Crystal record: In7GaSe5S3 (Pm)

The starting structure is that of InSe (R3m), with 3/8 of the Se replaced by S and 1/8 of the In replaced by Ga in one ordered arrangement.

How was it computed?
r2SCAN+D3(BJ): meta-GGA DFT (our DFT code), gave the structure
HSE06+D3(BJ): hybrid DFT (our DFT code), at the r2SCAN+D3(BJ) geometry
rVV10: plane-wave DFT (our DFT code), relaxed for itself

Computing times, on virtual CPUs of a shared AMD EPYC server
Method | k-points | One run
r2SCAN+D3(BJ) (our DFT code) | 3×7×2 | 1.9 min on 2 CPUs
r2SCAN+D3(BJ) (VASP) | 3×7×2 | not given
rVV10 (our DFT code) | 3×7×2 | 2.1 min on 1 CPU
r2SCAN+rVV10 (our DFT code) | 3×7×2 | 57 s on 12 CPUs
HISS (our DFT code) | 2×5×2 | 3.2 min on 2 CPUs
HSE06+D3(BJ) (our DFT code) | 2×5×2 | 2.9 min on 2 CPUs
One run is the wall time to compute the 16-atom cell from scratch, at fixed geometry with those k-points, plus any analysis of its bands, orbitals and charges, which differs between methods. Semilocal runs correct the energies, forces and stresses of HISS (our DFT code) and HSE06+D3(BJ) (our DFT code) for a coarse k-mesh, and a single run's time leaves them out.

The formation energy's elemental references include the S8 molecule. The HSE06+D3(BJ) k-mesh is coarse, which can put its gap about 0.05 eV off.

Where are the atoms?
The crystal is monoclinic (Pm). Its primitive cell in POSCAR format:
In7GaSe5S3
1.0
9.4972 0 0.0318
0 3.927 0
-2.9727 0 11.9236
S Ga Se In
3 1 5 7
Direct
0.2424 0 0.3823
0.7468 0 0.8815
0.9016 0.5 0.4279
0.219 0 0.8836
0.6609 0 0.1679
0.9865 0.5 0.1289
0.3849 0.5 0.9187
0.1592 0 0.6782
0.4794 0.5 0.6348
0.01 0 0.9911
0.9695 0.5 0.6398
0.749 0.5 0.7528
0.7281 0 0.3888
0.5014 0 0.4975
0.4712 0.5 0.1405
0.2518 0.5 0.2548

What is known of its stability?
At 0 K, rVV10 finds no imaginary vibration at the zone centre.

What does the calculation predict?
Property | r2SCAN+D3(BJ) | HSE06+D3(BJ) | rVV10
Band gap (eV) | 1.02 | 1.39 | 0.10
Formation energy (eV/atom) | −0.696 | n/a | −0.534
Volume per atom (Å³) | 27.82 | n/a | 28.80
Bulk modulus (GPa) | n/a | n/a | 29
Harmonic-mean electron mass (m_e) | 0.150 | 0.155 | n/a
Harmonic-mean hole mass (m_e) | 0.28 | 0.31 | n/a

In r2SCAN+D3(BJ) the gap is direct; the valence edge is mainly Se p and S p.